TaNbN2 (Fdd2)

TaNbN2 was derived from TaNbN2 (Pmm2; itself made from NbN by substitution) by rearranging the Nb and Ta atoms into a pattern of space group Fdd2.

Method
Quantum ESPRESSO relaxed the cell in PBEsol, with GBRV 1.5 ultrasoft PBEsol pseudopotentials, cutoffs of 50 Ry for the orbitals and 400 Ry for the density, and Gaussian smearing of 0.1 eV. A copy was also relaxed with the machine-learned potential PET-OMat-S.

Computing times, on virtual CPUs of a shared server
Method | k-points | One run
PBEsol (Quantum ESPRESSO) | 7×7×7 | 3.5 min on 16 CPUs
rSCAN (VASP) | 7×7×7 | not given
PET-OMat-S | n/a | under 1 s on 1 CPU
One run is the wall time to compute the 16-atom cell from scratch, at fixed geometry with those k-points, plus any analysis of its bands, orbitals and charges, which differs between methods.

The density of states is a broadened average over interpolated bands, and can be 20% or more from the value at the Fermi level itself. The k-mesh alone can make changes of about 3% in the density of states, so its trend here is hardly resolved.

Structure
Orthorhombic, Fdd2 (No. 43), with a = 5.858 Å, b = 11.453 Å, c = 10.146 Å
N 16b (0.247, 0.0003, 0.6650), 8a (0, 0, 0.4160), 8a (0, 0, 0.9139)
Nb 16b (0.001, 0.1245, 0.0814)
Ta 16b (0.001, 0.3745, 0.0819)

Stability
At 0 K, PET-OMat-S finds no imaginary vibration at the zone centre.

Properties
Property | PBEsol | PET-OMat-S
Formation energy (eV/atom) | −1.370 | −1.177
Volume per atom (Å³) | 10.64 | 11.04
Bulk modulus (GPa) | n/a | 332
Density of states within 0.4 eV of E_F (states/eV per atom) | 0.09 | n/a

It has no band gap in PBEsol, and the states at the Fermi level are mainly Nb d and Ta d.